Trigonal NaSr3VO6 from first principles

The starting structure is that of NaSr3NbO6 (R-3c), with Nb replaced by V.

Method
VASP relaxed the atoms and the lattice in PBE+U, with PBE PAW potentials (O, Na_pv, V_pv, Sr_sv), a 520 eV cutoff, Gaussian smearing of 0.05 eV, U = 3.25 eV on V d and 4×4×4 k-points along the computed cell's own vectors. r2SCAN was run once at that geometry, with no U, from the same starting spins. The spins are collinear and spin–orbit coupling is left out, so no moment has an orbital part. An atom's moment is the part within a sphere round it, so the atoms' moments needn't add up to the cell's.

Computing times, on virtual CPUs of a shared Intel Xeon server
Method | k-points | Work | Runs | Total CPU time
PBE+U (VASP) | 4×4×4 | 1 cell of 22 atoms, relaxed | 3 | 51 min
r2SCAN (VASP) | 4×4×4 | 1 cell of 22 atoms, fixed geometry | 1 | 37 min
A total includes any relaxation, mostly from another method's geometry, and further runs for band edges, spin states, other properties or references, whose cells and meshes can differ.

The PBE+U formation energy is against the pure elements, each relaxed by the same method but with no U on V. It includes the fitted corrections of Wang et al. (2021) that the Materials Project uses: −0.687 eV for each O and −1.700 eV for each V. In a test on known compounds, such values lay typically 0.05 eV per atom from measured enthalpies, and over 0.18 in one case of ten. It doesn't show whether the crystal is stable against other compounds.

Structure
The crystal is trigonal, R-3c (No. 167, hexagonal axes), with a = 9.647 Å, c = 11.561 Å. These and the sites are of the conventional cell, and the computed one has 22 atoms.

Element | Site | Position | Spin moment in PBE+U (μB) | Spin moment in r2SCAN (μB)
O | 36f | 0.1740, 0.1515, 0.0967 | 0.00 | 0.00
Na | 6a | 0, 0, 1/4 | 0.00 | 0.00
V | 6b | 0, 0, 0 | 0.00 | 0.00
Sr | 18e | 0, 0.6425, 1/4 | 0.00 | 0.00

Results
Net spin moment of the 22-atom cell: PBE+U gives 0.00 μB, r2SCAN gives 0.00 μB
Formation energy: PBE+U gives −2.833 eV/atom
Volume: PBE+U gives 14.12 Å³ per atom

In PBE+U the state given has no atom with a moment of 0.1 μB or more, and a gap at the computed k-points. Its spins started with sizes of 3 μB on V. The crystal was first relaxed from a start with parallel spins, and one other pattern of signs was then tried at that geometry. That ended with much the same moments as the first. An order that wasn't tried may lie lower. The relaxation kept the symmetry of the atoms and their starting spins. Any distortions of under 0.02 Å were then averaged out.